Relaxed structures: W2S3Se

The S and Se atoms of W2S3Se were arranged in different patterns on the sites that they share. All patterns used one cell of 12 atoms with 8 of these sites, and the atoms and the lattice relaxed.

W2S3Se (P-3m1), P-3m1 order with 20% unlike pairs, relaxed in PBE+D3(BJ) (VASP):
{"group": "P-3m1", "cell": {"a": 3.184, "c": 24.596}, "sites": [["S", "2d", "1/3", "2/3", 0.4409], ["S", "2d", "1/3", "2/3", 0.8135], ["S", "2d", "1/3", "2/3", 0.9407], ["Se", "2d", "1/3", "2/3", 0.3073], ["W", "2d", "1/3", "2/3", 0.1229], ["W", "2d", "1/3", "2/3", 0.6222]]}

W2S3Se (P-6m2), relaxed in PBE+D3(BJ) (VASP):
{"group": "P-6m2", "cell": {"a": 3.183, "c": 24.599}, "sites": [["S", "2g", 0, 0, 0.0636], ["S", "2i", "2/3", "1/3", 0.1822], ["S", "2i", "2/3", "1/3", 0.3094], ["Se", "2g", 0, 0, 0.4299], ["W", "1e", "2/3", "1/3", 0], ["W", "1f", "2/3", "1/3", 0.5], ["W", "2g", 0, 0, 0.2458]]}

W2S3Se (P-3m1), P-3m1 order with 5% unlike pairs, relaxed in PBE+D3(BJ) (VASP):
{"group": "P-3m1", "cell": {"a": 3.184, "c": 24.606}, "sites": [["S", "2d", "1/3", "2/3", 0.1952], ["S", "2d", "1/3", "2/3", 0.5593], ["S", "2d", "1/3", "2/3", 0.6864], ["Se", "2d", "1/3", "2/3", 0.0616], ["W", "2d", "1/3", "2/3", 0.3771], ["W", "2d", "1/3", "2/3", 0.8679]]}
